Sb4GaVO10 (Cm)

The starting structure is that of Bi2GeO5 (Cmc2_1), with Ge replaced by equal parts of Ga and V and Bi replaced by Sb in one ordered arrangement.

The geometry is from PBE (VASP, 520 eV cutoff) under symmetry constraints. Values from the machine-learned potential PET-OMat-S follow a separate relaxation.

Computing times, on virtual CPUs of a shared server
Method | k-points | One run
PBE (VASP) | 5×5×5 | 2.7 min on 8 CPUs
PET-OMat-S | n/a | under 1 s on 1 CPU
One run is the wall time to compute the 16-atom cell from scratch, at fixed geometry with those k-points, plus any analysis of its bands, orbitals and charges, which differs between methods.

Method | Band gap (eV) | Formation energy (eV/atom) | Volume per atom (Å³)
PBE | 2.14 | −1.639 | 15.45
PET-OMat-S | n/a | n/a | 15.46

In PBE the gap is indirect; the valence edge is mainly O p; the conduction edge is mainly V d.

At 0 K, PET-OMat-S finds it unstable against strain.

The crystal is monoclinic (Cm). Its primitive cell in fractional coordinates:
a, b, c = 8.641, 8.641, 5.555 Å; α, β, γ = 89.99°, 89.99°, 143.42°
O 0.2812 0.8186 0.9692
O 0.6882 0.1449 0.4524
O 0.1449 0.6882 0.4524
O 0.8186 0.2812 0.9692
O 0.7886 0.9589 0.1402
O 0.2256 0.0314 0.6376
O 0.4615 0.4615 0.9822
O 0.5676 0.5676 0.4783
O 0.9589 0.7886 0.1402
O 0.0314 0.2256 0.6376
V 0.694 0.694 0.1921
Ga 0.2916 0.2916 0.6873
Sb 0.6647 0.9856 0.7703
Sb 0.3712 0.0266 0.2718
Sb 0.0266 0.3712 0.2718
Sb 0.9856 0.6647 0.7703

V has 4 O at 1.72 to 1.73 Å; Ga has 4 O at 1.84 to 1.89 Å; Sb has 5 O at 2.02 to 2.57 Å.